Relaxed structures: TlCl

Films of TlCl with (001) faces were cut to different thicknesses. Each has the bulk's composition, and bare surfaces. The in-plane lattice was held at the bulk's, and all atoms relaxed.

The (001) surface of TlCl (Fm-3m), 6.5 Å film, relaxed in PBE (Quantum ESPRESSO):
4
Lattice="4.6075 0 0 0 4.6075 0 0 0 16.2632" pbc="T T F"
Tl 2.304 2.304 6.517
Cl 0 0 6.777
Cl 2.304 2.304 9.486
Tl 0 0 9.746

The (001) surface of TlCl (Fm-3m), 9.8 Å film, relaxed in PBE (Quantum ESPRESSO):
6
Lattice="4.6075 0 0 0 4.6075 0 0 0 19.5265" pbc="T T F"
Cl 0 0 6.587
Tl 2.304 2.304 6.573
Tl 0 0 9.763
Cl 2.304 2.304 9.763
Cl 0 0 12.939
Tl 2.304 2.304 12.954

The (001) surface of TlCl (Fm-3m), 13.1 Å film, relaxed in PBE (Quantum ESPRESSO):
8
Lattice="4.6075 0 0 0 4.6075 0 0 0 22.7897" pbc="T T F"
Tl 2.304 2.304 6.49
Cl 0 0 6.683
Cl 2.304 2.304 9.521
Tl 0 0 9.727
Tl 2.304 2.304 13.063
Cl 0 0 13.268
Cl 2.304 2.304 16.106
Tl 0 0 16.3

The (001) surface of TlCl (Fm-3m), 16.3 Å film, relaxed in PBE (Quantum ESPRESSO):
10
Lattice="4.6075 0 0 0 4.6075 0 0 0 26.0529" pbc="T T F"
Tl 2.304 2.304 6.545
Cl 0 0 6.619
Tl 0 0 9.729
Cl 2.304 2.304 9.661
Cl 0 0 13.026
Tl 2.304 2.304 13.026
Tl 0 0 16.324
Cl 2.304 2.304 16.392
Cl 0 0 19.434
Tl 2.304 2.304 19.508
